Relaxed structures: UPt2Ge2

In UPt2Ge2, every U atom was replaced by Y or La. Each began in the structure of UPt2Ge2, and the atoms and the lattice relaxed within its symmetry.

UPt2Ge2 (P4/nmm), spin-polarized, unstable to distortion according to a learned potential, relaxed in PBEsol:
{"group": "P4/nmm", "origin": 2, "cell": {"a": 4.255, "c": 9.971}, "sites": [["Ge", "2b", 0.25, 0.75, 0.5], ["Ge", "2c", 0.25, 0.25, 0.8663], ["Pt", "2a", 0.25, 0.75, 0], ["Pt", "2c", 0.25, 0.25, 0.626], ["U", "2c", 0.25, 0.25, 0.2495]]}

YPt2Ge2 (P4/nmm), relaxed in PBEsol:
{"group": "P4/nmm", "origin": 2, "cell": {"a": 4.219, "c": 10.185}, "sites": [["Ge", "2b", 0.25, 0.75, 0.5], ["Ge", "2c", 0.25, 0.25, 0.8659], ["Pt", "2a", 0.25, 0.75, 0], ["Pt", "2c", 0.25, 0.25, 0.6302], ["Y", "2c", 0.25, 0.25, 0.2481]]}

LaPt2Ge2 (P4/nmm), unstable to distortion according to a learned potential, relaxed in PBEsol:
{"group": "P4/nmm", "origin": 2, "cell": {"a": 4.381, "c": 9.934}, "sites": [["Ge", "2b", 0.25, 0.75, 0.5], ["Ge", "2c", 0.25, 0.25, 0.8711], ["La", "2c", 0.25, 0.25, 0.2551], ["Pt", "2a", 0.25, 0.75, 0], ["Pt", "2c", 0.25, 0.25, 0.6228]]}

YPt2Ge2 (P4/nmm), held on the lattice of UPt2Ge2, relaxed in PBEsol:
{"group": "P4/nmm", "origin": 2, "cell": {"a": 4.255, "c": 9.971}, "sites": [["Ge", "2b", 0.25, 0.75, 0.5], ["Ge", "2c", 0.25, 0.25, 0.8674], ["Pt", "2a", 0.25, 0.75, 0], ["Pt", "2c", 0.25, 0.25, 0.6273], ["Y", "2c", 0.25, 0.25, 0.2509]]}
